Tetragonal LaMgAsO from first principles

This crystal was derived from LaZnAsO (P4/nmm) by replacing Zn by Mg.

How was it computed?
The geometry is from HSE06 (our DFT code, 420 eV cutoff) under symmetry constraints. Values from r2SCAN (our DFT code), the machine-learned potential SevenNet-0 and r2SCAN+rVV10 (our DFT code) follow a separate relaxation.

Computing times, on virtual CPUs of a shared AMD EPYC server
Method | k-points | One run
HSE06 (our DFT code) | 7×7×3 | 45 s on 2 CPUs
r2SCAN (our DFT code) | 7×7×3 | 29 s on 1 CPU
r2SCAN+rVV10 (our DFT code) | 7×7×3 | 21 s on 1 CPU
rMGGAC (VASP) | 7×7×3 | not given
DD-RSH-CAM (our DFT code) | 4×4×2 | 72 s on 1 CPU
SevenNet-0 | n/a | under 1 s on 1 CPU
One run is the wall time to compute the 8-atom cell from scratch, at fixed geometry with those k-points, plus any analysis of its bands, orbitals and charges, which differs between methods. One run of DD-RSH-CAM (our DFT code) leaves out the run for its permittivity.

Where are the atoms?
The crystal is tetragonal (P4/nmm). Its primitive cell in fractional coordinates:
a, b, c = 4.201, 4.201, 9.229 Å; α, β, γ = 90°, 90°, 90°
O 0 0 0.5
O 0.5 0.5 0.5
Mg 0 0 0
Mg 0.5 0.5 0
As 0.5 0 0.825
As 0 0.5 0.175
La 0.5 0 0.3755
La 0 0.5 0.6245

La has 4 O at 2.39 Å.

What does the calculation predict?
Property | Method and value
Band gap (eV) | HSE06 gives 1.95, r2SCAN gives 1.75, r2SCAN+rVV10 gives 1.71
Formation energy (eV/atom) | HSE06 gives −2.171, r2SCAN gives −2.263, SevenNet-0 gives −2.035, r2SCAN+rVV10 gives −2.281
Volume per atom (Å³) | HSE06 gives 20.36, r2SCAN gives 20.43, SevenNet-0 gives 20.09, r2SCAN+rVV10 gives 20.17
Bulk modulus (GPa) | SevenNet-0 gives 68
Harmonic-mean electron mass (m_e) | r2SCAN gives 0.428, r2SCAN+rVV10 gives 0.417
Shear modulus (GPa) | SevenNet-0 gives 36
Debye temperature from elasticity (K) | SevenNet-0 gives 321
Highest TO phonon at Γ (cm⁻¹) | HSE06 gives 428, r2SCAN gives 423, SevenNet-0 gives 464

In HSE06 the gap is direct.

What is known of its stability?
At 0 K, HSE06 finds no imaginary vibration at the zone centre.